Relaxed structures: Ti3Cu

In Ti3Cu, a fraction x of the Cu atoms was replaced by Ni. Every composition used one cell of 16 atoms with 4 of these sites, and the atoms and the lattice relaxed.

Ti3Cu (P4/mmm), relaxed in r2SCAN:
{"group": "P4/mmm", "cell": {"a": 2.887, "c": 7.527}, "sites": [["Cu", "1b", 0, 0, 0.5], ["Ti", "1a", 0, 0, 0], ["Ti", "2h", 0.5, 0.5, 0.2669]]}

Ti3Cu (P4/mmm), relaxed in PBEsol:
{"group": "P4/mmm", "cell": {"a": 2.858, "c": 7.456}, "sites": [["Cu", "1b", 0, 0, 0.5], ["Ti", "1a", 0, 0, 0], ["Ti", "2h", 0.5, 0.5, 0.2653]]}

Ti3Cu (P4/mmm), relaxed in r2SCAN+rVV10:
{"group": "P4/mmm", "cell": {"a": 2.879, "c": 7.503}, "sites": [["Cu", "1b", 0, 0, 0.5], ["Ti", "1a", 0, 0, 0], ["Ti", "2h", 0.5, 0.5, 0.2671]]}

Ti12Cu3Ni (I4/mmm), relaxed in PBEsol:
{"group": "I4/mmm", "cell": {"a": 5.737, "c": 14.688}, "sites": [["Cu", "2b", 0, 0, 0.5], ["Cu", "4c", 0, 0.5, 0], ["Ni", "2a", 0, 0, 0], ["Ti", "4d", 0, 0.5, 0.25], ["Ti", "4e", 0, 0, 0.2515], ["Ti", "16m", 0.2477, 0.2477, 0.1158]]}

Ti12Cu3Ni (I4/mmm), relaxed in r2SCAN+rVV10:
{"group": "I4/mmm", "cell": {"a": 5.77, "c": 14.818}, "sites": [["Cu", "2b", 0, 0, 0.5], ["Cu", "4c", 0, 0.5, 0], ["Ni", "2a", 0, 0, 0], ["Ti", "4d", 0, 0.5, 0.25], ["Ti", "4e", 0, 0, 0.2515], ["Ti", "16m", 0.2476, 0.2476, 0.115]]}

Ti6CuNi (P4/mmm), relaxed in r2SCAN:
{"group": "P4/mmm", "cell": {"a": 4.126, "c": 7.245}, "sites": [["Cu", "1d", 0.5, 0.5, 0.5], ["Ni", "1b", 0, 0, 0.5], ["Ti", "1a", 0, 0, 0], ["Ti", "1c", 0.5, 0.5, 0], ["Ti", "4i", 0, 0.5, 0.2725]]}

Ti6CuNi (P4/mmm), relaxed in PBEsol:
{"group": "P4/mmm", "cell": {"a": 4.094, "c": 7.145}, "sites": [["Cu", "1d", 0.5, 0.5, 0.5], ["Ni", "1b", 0, 0, 0.5], ["Ti", "1a", 0, 0, 0], ["Ti", "1c", 0.5, 0.5, 0], ["Ti", "4i", 0, 0.5, 0.271]]}

Ti6CuNi (P4/mmm), relaxed in r2SCAN+rVV10:
{"group": "P4/mmm", "cell": {"a": 4.115, "c": 7.217}, "sites": [["Cu", "1d", 0.5, 0.5, 0.5], ["Ni", "1b", 0, 0, 0.5], ["Ti", "1a", 0, 0, 0], ["Ti", "1c", 0.5, 0.5, 0], ["Ti", "4i", 0, 0.5, 0.2725]]}

Ti12CuNi3 (I4/mmm), relaxed in PBEsol:
{"group": "I4/mmm", "cell": {"a": 5.867, "c": 13.79}, "sites": [["Cu", "2b", 0, 0, 0.5], ["Ni", "2a", 0, 0, 0], ["Ni", "4c", 0, 0.5, 0], ["Ti", "4d", 0, 0.5, 0.25], ["Ti", "4e", 0, 0, 0.2508], ["Ti", "16m", 0.2479, 0.2479, 0.1133]]}

Ti12CuNi3 (I4/mmm), relaxed in r2SCAN+rVV10:
{"group": "I4/mmm", "cell": {"a": 5.901, "c": 13.907}, "sites": [["Cu", "2b", 0, 0, 0.5], ["Ni", "2a", 0, 0, 0], ["Ni", "4c", 0, 0.5, 0], ["Ti", "4d", 0, 0.5, 0.25], ["Ti", "4e", 0, 0, 0.2506], ["Ti", "16m", 0.248, 0.248, 0.1125]]}

Ti3Ni (P4/mmm), relaxed in r2SCAN:
{"group": "P4/mmm", "cell": {"a": 2.983, "c": 6.794}, "sites": [["Ni", "1b", 0, 0, 0.5], ["Ti", "1a", 0, 0, 0], ["Ti", "2h", 0.5, 0.5, 0.2767]]}

Ti3Ni (P4/mmm), relaxed in r2SCAN+rVV10:
{"group": "P4/mmm", "cell": {"a": 2.976, "c": 6.768}, "sites": [["Ni", "1b", 0, 0, 0.5], ["Ti", "1a", 0, 0, 0], ["Ti", "2h", 0.5, 0.5, 0.2766]]}
